Relaxed structures: TiTaRu2

Films of TiTaRu2 with (110) faces were cut to different thicknesses. Each has the bulk's composition, and bare surfaces. The in-plane lattice was held at the bulk's, and all atoms relaxed.

The (110) surface of TiTaRu2 (Fm-3m), 4.4 Å film, relaxed in PBE (VASP):
8
Lattice="4.4249 0 0 0 6.2577 0 0 0 15.2119" pbc="T T F"
Ti 2.212 0 6.516
Ru 0 1.582 6.649
Ta 2.212 3.129 6.551
Ru 0 4.676 6.649
Ru 2.212 1.547 8.563
Ru 2.212 4.71 8.563
Ta 0 0 8.661
Ti 0 3.129 8.696

The (110) surface of TiTaRu2 (Fm-3m), 6.6 Å film, relaxed in PBE (VASP):
12
Lattice="4.4249 0 0 0 6.2577 0 0 0 17.4237" pbc="T T F"
Ti 2.212 0 6.431
Ta 2.212 3.129 6.502
Ru 0 1.585 6.645
Ru 0 4.673 6.645
Ta 0 0 8.712
Ru 2.212 1.567 8.712
Ti 0 3.129 8.712
Ru 2.212 4.691 8.712
Ru 0 1.585 10.778
Ru 0 4.673 10.778
Ta 2.212 3.129 10.922
Ti 2.212 0 10.993

The (110) surface of TiTaRu2 (Fm-3m), 8.8 Å film, relaxed in PBE (VASP):
16
Lattice="4.4249 0 0 0 6.2577 0 0 0 19.6356" pbc="T T F"
Ti 2.212 0 6.411
Ta 2.212 3.129 6.47
Ru 0 1.587 6.659
Ru 0 4.671 6.659
Ta 0 0 8.681
Ru 2.212 1.565 8.701
Ti 0 3.129 8.659
Ru 2.212 4.692 8.701
Ru 0 1.564 10.935
Ru 0 4.694 10.935
Ti 2.212 0 10.976
Ta 2.212 3.129 10.955
Ru 2.212 1.542 12.977
Ru 2.212 4.715 12.977
Ta 0 0 13.165
Ti 0 3.129 13.224
